Relaxed structures: YScInN3

In YScInN3, one In atom in 6 (site 1 of 2) was replaced by Ti, Cd or Pb. All runs used one cell of 36 atoms, in which the atoms and the lattice relaxed.

YScInN3 (C2), relaxed in r2SCAN+rVV10:
{"group": "C2", "cell": {"a": 5.724, "b": 9.969, "c": 5.71, "beta": 109.2}, "sites": [["In", "2a", 0, 0.3337, 0], ["In", "2a", 0, 0.6637, 0], ["N", "4c", 0.2352, 0.3325, 0.7428], ["N", "4c", 0.2478, 0.5056, 0.2603], ["N", "4c", 0.2498, 0.1616, 0.2647], ["Sc", "2b", 0, 0.1682, 0.5], ["Sc", "2b", 0, 0.5015, 0.5], ["Y", "2a", 0, 0.0017, 0], ["Y", "2b", 0, 0.8321, 0.5]]}

Ti substituting for In (site 1 of 2) in YScInN3 (C2), 1 in 6, relaxed in r2SCAN:
36
Lattice="0.9749 -4.9797 5.3772 0.9749 4.9797 5.3772 -7.5889 0 5.3401" pbc="T T T"
N 0.048 0.076 3.954
N -2.954 1.609 4.039
Y 0.971 -4.968 5.383
Y -1.876 0.012 5.359
Ti -4.734 1.54 5.352
In -1.905 3.313 5.374
N -6.554 -1.669 6.727
N -3.868 0.159 6.65
N -6.515 1.609 6.665
N -3.747 3.26 6.72
N -0.953 -4.904 6.788
N -0.84 -1.682 6.756
N -0.953 1.615 6.78
Sc -5.67 0.031 8.015
Sc -2.839 1.7 8.023
Y -5.663 3.309 8.029
Sc -2.824 -4.949 8.067
Sc -5.655 -3.28 8.059
Sc 0.035 -3.302 8.06
Y -2.831 -1.67 8.053
Sc 0.035 0.009 8.06
Y 0.035 3.304 8.06
N -1.827 0.043 9.338
N -4.692 1.614 9.314
N 1.023 1.615 9.339
N -4.626 -4.821 9.432
N -4.747 -1.72 9.362
N 0.91 -1.682 9.363
N -1.94 3.31 9.355
In -6.588 -1.667 10.708
Y -3.759 -0.017 10.73
In -6.608 1.627 10.726
In -0.911 1.627 10.734
In -3.759 3.291 10.73
N -5.692 0.043 12.121
N -2.826 1.614 12.146

Ti substituting for In (site 1 of 2) in YScInN3 (C2), 1 in 6, relaxed in PBEsol:
36
Lattice="0.9664 -4.9495 5.3454 0.9664 4.9495 5.3454 -7.5443 0 5.3124" pbc="T T T"
N 0.039 0.076 3.925
N -2.942 1.595 4.014
Y -1.869 0.013 5.328
Ti -4.707 1.544 5.323
In -1.897 3.293 5.345
Y 0.965 -4.936 5.352
N -3.843 0.165 6.615
N -6.472 1.595 6.633
N -6.517 -1.652 6.702
N -0.84 -1.668 6.723
N -3.74 3.232 6.68
N -0.944 -4.874 6.755
N -0.953 1.601 6.751
Sc -2.813 -4.918 8.023
Sc -5.622 -3.266 8.017
Sc 0.031 -3.285 8.013
Y -2.815 -1.659 8.003
Sc -5.635 0.031 7.97
Sc 0.031 0.009 8.013
Sc -2.826 1.684 7.976
Y -5.633 3.291 7.989
Y 0.031 3.286 8.013
N -4.708 -1.718 9.312
N 0.903 -1.668 9.302
N -1.826 0.044 9.277
N -4.664 1.596 9.252
N 1.016 1.601 9.274
N -1.931 3.298 9.291
N -4.605 -4.785 9.377
In -6.551 -1.656 10.648
Y -3.741 -0.019 10.669
In -6.571 1.619 10.668
In -0.911 1.619 10.67
In -3.741 3.274 10.669
N -5.656 0.044 12.061
N -2.818 1.596 12.086

Ti substituting for In (site 1 of 2) in YScInN3 (C2), 1 in 6, relaxed in r2SCAN+rVV10:
36
Lattice="0.971 -4.9674 5.3626 0.971 4.9674 5.3626 -7.5725 0 5.3281" pbc="T T T"
N 0.049 0.073 3.945
N -2.946 1.606 4.027
Y -1.873 0.011 5.346
Ti -4.725 1.549 5.34
Y 0.967 -4.957 5.368
In -1.902 3.305 5.361
N -3.86 0.156 6.635
N -6.54 -1.665 6.713
N -0.841 -1.679 6.738
N -6.504 1.606 6.652
N -3.745 3.245 6.697
N -0.954 -4.894 6.769
N -0.952 1.612 6.763
Sc -2.82 -4.936 8.048
Sc -5.642 -3.275 8.041
Sc 0.033 -3.295 8.038
Y -2.826 -1.664 8.03
Sc -5.659 0.032 7.994
Sc 0.033 0.01 8.038
Sc -2.836 1.693 8.001
Y -5.652 3.303 8.011
Y 0.033 3.297 8.038
N -4.734 -1.723 9.345
N 0.906 -1.679 9.338
N -1.825 0.044 9.312
N -4.684 1.61 9.291
N 1.018 1.612 9.313
N -1.938 3.302 9.329
N -4.618 -4.811 9.407
In -6.577 -1.662 10.681
Y -3.754 -0.017 10.702
In -6.594 1.625 10.699
In -0.913 1.625 10.706
In -3.754 3.286 10.702
N -5.682 0.044 12.092
N -2.823 1.61 12.114

Cd substituting for In (site 1 of 2) in YScInN3 (C2), 1 in 6, relaxed in r2SCAN:
36
Lattice="0.9726 -5.0003 5.4225 0.9726 5.0003 5.4225 -7.6368 0 5.397" pbc="T T T"
N -2.771 1.61 3.943
N 0.039 0.049 4.019
In -4.767 -1.653 5.405
In 0.97 -1.661 5.415
Y -1.92 0.023 5.423
Cd -4.767 1.648 5.405
In -1.895 3.339 5.422
N -0.963 -4.951 6.817
N -3.839 -3.383 6.846
N -6.61 -1.679 6.777
N -0.866 -1.669 6.811
N -3.698 3.377 6.849
N -3.81 0.021 6.869
N -6.763 1.61 6.868
N -0.968 1.617 6.856
Sc -2.86 -4.988 8.133
Sc -5.703 -3.319 8.12
Sc 0.024 -3.326 8.129
Y -2.845 -1.694 8.143
Sc -5.701 0.012 8.1
Sc 0.024 0.012 8.129
Sc -2.858 1.682 8.113
Y -5.716 3.307 8.091
Y 0.024 3.324 8.129
N 0.914 -1.669 9.448
N -4.864 -1.623 9.385
N -1.847 0.052 9.434
N -4.722 1.617 9.387
N 1.016 1.617 9.403
N -1.952 3.322 9.457
Y -6.641 -4.977 10.81
Y -3.794 0.007 10.828
In -6.664 1.635 10.811
In -0.925 1.635 10.845
N -5.742 0.052 12.222
N -3.779 0.021 14.787

Cd substituting for In (site 1 of 2) in YScInN3 (C2), 1 in 6, relaxed in PBEsol:
36
Lattice="0.9636 -4.9714 5.3898 0.9636 4.9714 5.3898 -7.5963 0 5.3699" pbc="T T T"
N -2.756 1.594 3.913
N 0.028 0.05 3.988
In -4.743 -1.641 5.377
Y -1.913 0.023 5.393
Cd -4.743 1.641 5.377
In -1.889 3.32 5.391
N -6.58 -1.662 6.75
N -0.954 -4.921 6.784
N -3.826 -3.369 6.819
N -0.868 -1.652 6.78
N -3.786 0.023 6.834
N -6.73 1.594 6.84
N -0.971 1.602 6.826
N -3.686 3.363 6.817
Y -5.688 3.288 8.045
Sc -2.848 -4.959 8.09
Sc -5.675 -3.305 8.078
Sc 0.019 -3.312 8.081
Y -2.834 -1.683 8.097
Sc -5.674 0.012 8.053
Sc 0.019 0.01 8.081
Sc -2.848 1.666 8.065
Y 0.019 3.305 8.081
N -4.836 -1.609 9.326
N -4.696 1.602 9.324
N 1.009 1.602 9.337
N 0.905 -1.652 9.382
N -1.851 0.054 9.373
N -1.942 3.309 9.393
Y -6.609 -4.949 10.75
In -6.633 -1.652 10.752
Y -3.779 0.005 10.766
In -6.632 1.629 10.75
In -0.926 1.629 10.783
N -5.708 0.054 12.16
N -3.773 0.023 14.698

Cd substituting for In (site 1 of 2) in YScInN3 (C2), 1 in 6, relaxed in r2SCAN+rVV10:
36
Lattice="0.9691 -4.9872 5.4085 0.9691 4.9872 5.4085 -7.6198 0 5.385" pbc="T T T"
N -2.766 1.606 3.935
N 0.038 0.05 4.008
In 0.967 -1.657 5.401
In -4.757 -1.649 5.393
Y -1.917 0.022 5.41
Cd -4.757 1.646 5.393
In -1.892 3.33 5.408
N -0.963 -4.938 6.801
N -3.831 -3.373 6.829
N -6.596 -1.674 6.762
N -0.865 -1.665 6.794
N -0.967 1.614 6.838
N -3.691 3.367 6.831
N -3.804 0.021 6.852
N -6.748 1.606 6.851
Sc -2.854 -4.975 8.114
Sc -5.692 -3.311 8.101
Sc 0.022 -3.318 8.109
Y -2.84 -1.689 8.123
Sc -5.691 0.012 8.08
Sc 0.022 0.012 8.109
Sc -2.853 1.676 8.093
Y -5.704 3.299 8.071
Y 0.022 3.316 8.109
N 0.909 -1.665 9.424
N -4.854 -1.621 9.363
N -1.845 0.053 9.41
N -4.713 1.614 9.365
N 1.012 1.614 9.38
N -1.949 3.313 9.432
Y -6.628 -4.965 10.784
Y -3.788 0.005 10.801
In -6.651 1.633 10.785
In -0.925 1.633 10.818
N -5.731 0.053 12.193
N -3.772 0.021 14.751

Pb substituting for In (site 1 of 2) in YScInN3 (C2), 1 in 6, spin-polarized, relaxed in r2SCAN:
36
Lattice="0.9813 -5.0136 5.4434 0.9813 5.0136 5.4434 -7.67 0 5.4114" pbc="T T T"
N -2.773 1.606 3.942
N 0.041 0.049 4.037
Y 0.968 -4.996 5.441
In 0.96 -1.652 5.435
Y -1.889 0.017 5.435
Pb -4.786 1.636 5.422
In 0.978 1.639 5.439
In -1.881 3.362 5.441
N -0.962 -4.965 6.839
N -6.645 -1.69 6.787
N -0.868 -1.671 6.836
N -3.822 0.021 6.885
N -6.799 1.606 6.902
N -0.967 1.621 6.886
N -3.68 3.406 6.913
Sc -2.848 -5.004 8.133
Y -2.845 -1.69 8.145
Y -5.746 3.323 8.142
Sc 0.03 -3.324 8.16
Sc -5.743 0.01 8.155
Sc 0.03 0.013 8.16
Sc -2.837 1.699 8.174
Y 0.03 3.331 8.16
N -4.911 -1.608 9.374
N -4.735 1.622 9.427
N 1.027 1.621 9.434
N 0.928 -1.671 9.484
N -1.853 0.042 9.471
N -1.946 3.323 9.5
Y -3.805 0.015 10.865
In -0.917 1.639 10.88
In -3.805 3.312 10.865
N -5.756 0.042 12.259
N -2.875 1.622 12.304
Sc -4.773 1.699 13.557
N -3.788 0.021 14.846

Pb substituting for In (site 1 of 2) in YScInN3 (C2), 1 in 6, spin-polarized, relaxed in PBEsol:
36
Lattice="0.9771 -4.9858 5.4156 0.9771 4.9858 5.4156 -7.6184 0 5.3804" pbc="T T T"
N -2.755 1.595 3.916
N 0.032 0.053 4.005
Y 0.964 -4.97 5.41
In 0.956 -1.643 5.406
Y -1.875 0.016 5.41
Pb -4.753 1.638 5.392
In 0.974 1.633 5.411
In -1.867 3.343 5.414
N -0.943 -4.933 6.814
N -6.601 -1.669 6.757
N -0.862 -1.655 6.807
N -3.783 0.029 6.863
N -6.751 1.595 6.868
N -0.961 1.605 6.86
N -3.661 3.386 6.882
Sc 0.033 -3.32 8.117
Y -2.823 -1.682 8.102
Sc -5.698 0.007 8.107
Sc 0.033 0.01 8.117
Sc -2.817 1.679 8.129
Y -5.706 3.304 8.098
Y 0.033 3.311 8.117
N -4.869 -1.6 9.318
N 0.928 -1.655 9.428
N -1.845 0.042 9.416
N -4.698 1.606 9.368
N 1.027 1.605 9.375
N -1.929 3.316 9.443
Y -3.776 0.016 10.808
In -0.907 1.633 10.824
In -3.776 3.297 10.808
N -5.707 0.042 12.199
N -2.854 1.606 12.248
Sc -1.854 0.007 13.509
Sc -4.735 1.679 13.486
N -3.77 0.029 14.753

Pb substituting for In (site 1 of 2) in YScInN3 (C2), 1 in 6, spin-polarized, relaxed in r2SCAN+rVV10:
36
Lattice="0.9783 -5.0003 5.4297 0.9783 5.0003 5.4297 -7.6521 0 5.399" pbc="T T T"
N -2.767 1.603 3.934
N 0.041 0.049 4.026
Y 0.965 -4.984 5.427
In 0.957 -1.65 5.421
Y -1.885 0.016 5.422
Pb -4.775 1.636 5.409
In 0.975 1.636 5.425
In -1.878 3.351 5.428
N -0.961 -4.951 6.823
N -6.63 -1.684 6.772
N -0.867 -1.667 6.82
N -3.814 0.023 6.868
N -6.783 1.603 6.884
N -0.965 1.617 6.868
N -3.673 3.395 6.897
Sc -2.842 -4.99 8.115
Sc 0.029 -3.317 8.139
Y -2.84 -1.686 8.126
Sc -5.731 0.01 8.133
Sc 0.029 0.011 8.139
Y -5.732 3.315 8.122
Y 0.029 3.323 8.139
Sc -2.831 1.692 8.154
N -4.9 -1.605 9.352
N -1.85 0.042 9.448
N -4.725 1.618 9.404
N 1.023 1.617 9.411
N 0.924 -1.667 9.459
N -1.943 3.316 9.477
Y -3.797 0.013 10.839
In -3.797 3.305 10.839
In -0.917 1.636 10.854
N -5.744 0.042 12.23
N -2.869 1.618 12.274
Sc -4.763 1.692 13.524
N -3.78 0.023 14.81
